Relaxed structures: CdZn3S2Se2

Biaxial strain was applied to CdZn3S2Se2 in the (11-20) plane. Positive strain is tensile. Indices refer to the conventional cell of the ordered crystal (R3m). The atoms and the rest of the lattice relaxed, so that the only stress is the imposed one.

CdZn3S2Se2 (R3m), relaxed in r2SCAN+D3(BJ):
{"group": "R3m", "cell": {"a": 3.965, "c": 39.1}, "sites": [["Cd", "3a", 0, 0, 0.7479], ["S", "3a", 0, 0, 0.056], ["S", "3a", 0, 0, 0.3126], ["Se", "3a", 0, 0, 0.5653], ["Se", "3a", 0, 0, 0.815], ["Zn", "3a", 0, 0, 0.2533], ["Zn", "3a", 0, 0, 0.5031], ["Zn", "3a", 0, 0, 0.9968]]}

CdZn3S2Se2 (R3m), -1.2% biaxial strain in the (11-20) plane, relaxed in r2SCAN:
{"group": "Cm", "cell": {"a": 6.824, "b": 4.029, "c": 13.138, "beta": 99.97}, "sites": [["Cd", "2a", 0.2428, 0.5, 0.243], ["S", "2a", 0.0553, 0, 0.1686], ["S", "2a", 0.3137, 0, 0.9385], ["Se", "2a", 0.0678, 0.5, 0.6963], ["Se", "2a", 0.3185, 0.5, 0.4455], ["Zn", "2a", 0.0035, 0.5, 0.5086], ["Zn", "2a", 0.2528, 0, 0.7595], ["Zn", "2a", 0.4956, 0.5, 0.9899]]}

CdZn3S2Se2 (R3m), -1.2% biaxial strain in the (11-20) plane, relaxed in PBEsol:
{"group": "Cm", "cell": {"a": 6.779, "b": 4.003, "c": 13.045, "beta": 99.98}, "sites": [["Cd", "2a", 0.243, 0.5, 0.2428], ["S", "2a", 0.0557, 0, 0.169], ["S", "2a", 0.3141, 0, 0.939], ["Se", "2a", 0.0678, 0.5, 0.6963], ["Se", "2a", 0.3181, 0.5, 0.4451], ["Zn", "2a", 0.003, 0.5, 0.5082], ["Zn", "2a", 0.2527, 0, 0.7597], ["Zn", "2a", 0.4955, 0.5, 0.99]]}

CdZn3S2Se2 (R3m), -1.2% biaxial strain in the (11-20) plane, relaxed in r2SCAN+D3(BJ):
{"group": "Cm", "cell": {"a": 6.786, "b": 4.008, "c": 13.074, "beta": 99.96}, "sites": [["Cd", "2a", 0.2424, 0.5, 0.2432], ["S", "2a", 0.055, 0, 0.1684], ["S", "2a", 0.3138, 0, 0.9385], ["Se", "2a", 0.068, 0.5, 0.6964], ["Se", "2a", 0.319, 0.5, 0.4456], ["Zn", "2a", 0.0038, 0.5, 0.5087], ["Zn", "2a", 0.2528, 0, 0.7595], ["Zn", "2a", 0.4953, 0.5, 0.9896]]}

CdZn3S2Se2 (R3m), +1.2% biaxial strain in the (11-20) plane, relaxed in r2SCAN:
{"group": "Cm", "cell": {"a": 6.99, "b": 3.95, "c": 13.457, "beta": 99.97}, "sites": [["Cd", "2a", 0.2517, 0.5, 0.2438], ["S", "2a", 0.0562, 0, 0.1677], ["S", "2a", 0.3115, 0, 0.9372], ["Se", "2a", 0.0633, 0.5, 0.6954], ["Se", "2a", 0.3125, 0.5, 0.4446], ["Zn", "2a", 0.0032, 0.5, 0.5097], ["Zn", "2a", 0.254, 0, 0.7604], ["Zn", "2a", 0.4977, 0.5, 0.9912]]}

CdZn3S2Se2 (R3m), +1.2% biaxial strain in the (11-20) plane, relaxed in PBEsol:
{"group": "Cm", "cell": {"a": 6.944, "b": 3.923, "c": 13.362, "beta": 99.98}, "sites": [["Cd", "2a", 0.2514, 0.5, 0.2436], ["S", "2a", 0.0561, 0, 0.1682], ["S", "2a", 0.3116, 0, 0.9377], ["Se", "2a", 0.0632, 0.5, 0.6953], ["Se", "2a", 0.3125, 0.5, 0.4441], ["Zn", "2a", 0.0033, 0.5, 0.5093], ["Zn", "2a", 0.2541, 0, 0.7606], ["Zn", "2a", 0.4978, 0.5, 0.9913]]}

CdZn3S2Se2 (R3m), +1.2% biaxial strain in the (11-20) plane, relaxed in r2SCAN+D3(BJ):
{"group": "Cm", "cell": {"a": 6.95, "b": 3.926, "c": 13.392, "beta": 99.96}, "sites": [["Cd", "2a", 0.2521, 0.5, 0.2441], ["S", "2a", 0.0562, 0, 0.1675], ["S", "2a", 0.3115, 0, 0.9373], ["Se", "2a", 0.0631, 0.5, 0.6953], ["Se", "2a", 0.3122, 0.5, 0.4446], ["Zn", "2a", 0.0031, 0.5, 0.5098], ["Zn", "2a", 0.254, 0, 0.7605], ["Zn", "2a", 0.4978, 0.5, 0.9909]]}

CdZn3S2Se2 (R3m), +2.4% biaxial strain in the (11-20) plane, relaxed in r2SCAN:
{"group": "Cm", "cell": {"a": 7.072, "b": 3.916, "c": 13.617, "beta": 99.97}, "sites": [["Cd", "2a", 0.2546, 0.5, 0.2441], ["S", "2a", 0.0559, 0, 0.1674], ["S", "2a", 0.3106, 0, 0.9367], ["Se", "2a", 0.0617, 0.5, 0.695], ["Se", "2a", 0.3108, 0.5, 0.4442], ["Zn", "2a", 0.0036, 0.5, 0.5101], ["Zn", "2a", 0.2546, 0, 0.7608], ["Zn", "2a", 0.4981, 0.5, 0.9917]]}

CdZn3S2Se2 (R3m), +2.4% biaxial strain in the (11-20) plane, relaxed in PBEsol:
{"group": "Cm", "cell": {"a": 7.026, "b": 3.888, "c": 13.52, "beta": 99.98}, "sites": [["Cd", "2a", 0.2542, 0.5, 0.2439], ["S", "2a", 0.0557, 0, 0.1678], ["S", "2a", 0.3105, 0, 0.9371], ["Se", "2a", 0.0616, 0.5, 0.6949], ["Se", "2a", 0.3108, 0.5, 0.4436], ["Zn", "2a", 0.004, 0.5, 0.5097], ["Zn", "2a", 0.2548, 0, 0.761], ["Zn", "2a", 0.4984, 0.5, 0.9919]]}

CdZn3S2Se2 (R3m), +2.4% biaxial strain in the (11-20) plane, relaxed in r2SCAN+D3(BJ):
{"group": "Cm", "cell": {"a": 7.033, "b": 3.891, "c": 13.55, "beta": 99.96}, "sites": [["Cd", "2a", 0.2552, 0.5, 0.2444], ["S", "2a", 0.056, 0, 0.1672], ["S", "2a", 0.3105, 0, 0.9367], ["Se", "2a", 0.0614, 0.5, 0.6949], ["Se", "2a", 0.3103, 0.5, 0.4442], ["Zn", "2a", 0.0035, 0.5, 0.5102], ["Zn", "2a", 0.2547, 0, 0.7609], ["Zn", "2a", 0.4985, 0.5, 0.9915]]}

CdZn3S2Se2 (R3m), +2.4% biaxial strain in the (11-20) plane, other dimensions held, relaxed in r2SCAN:
{"group": "Cm", "cell": {"a": 7.072, "b": 3.988, "c": 13.617, "beta": 99.97}, "sites": [["Cd", "2a", 0.2514, 0.5, 0.2433], ["S", "2a", 0.056, 0, 0.168], ["S", "2a", 0.3115, 0, 0.9371], ["Se", "2a", 0.0634, 0.5, 0.6954], ["Se", "2a", 0.3128, 0.5, 0.4445], ["Zn", "2a", 0.0034, 0.5, 0.5096], ["Zn", "2a", 0.254, 0, 0.7604], ["Zn", "2a", 0.4975, 0.5, 0.9917]]}

CdZn3S2Se2 (R3m), +2.4% biaxial strain in the (11-20) plane, other dimensions held, relaxed in PBEsol:
{"group": "Cm", "cell": {"a": 7.026, "b": 3.962, "c": 13.52, "beta": 99.98}, "sites": [["Cd", "2a", 0.2511, 0.5, 0.2431], ["S", "2a", 0.056, 0, 0.1684], ["S", "2a", 0.3116, 0, 0.9375], ["Se", "2a", 0.0633, 0.5, 0.6953], ["Se", "2a", 0.3127, 0.5, 0.444], ["Zn", "2a", 0.0035, 0.5, 0.5092], ["Zn", "2a", 0.2542, 0, 0.7606], ["Zn", "2a", 0.4976, 0.5, 0.9918]]}

CdZn3S2Se2 (R3m), +2.4% biaxial strain in the (11-20) plane, other dimensions held, relaxed in r2SCAN+D3(BJ):
{"group": "Cm", "cell": {"a": 7.033, "b": 3.965, "c": 13.55, "beta": 99.96}, "sites": [["Cd", "2a", 0.2517, 0.5, 0.2436], ["S", "2a", 0.0561, 0, 0.1678], ["S", "2a", 0.3114, 0, 0.9371], ["Se", "2a", 0.0632, 0.5, 0.6954], ["Se", "2a", 0.3125, 0.5, 0.4445], ["Zn", "2a", 0.0033, 0.5, 0.5097], ["Zn", "2a", 0.254, 0, 0.7605], ["Zn", "2a", 0.4976, 0.5, 0.9914]]}
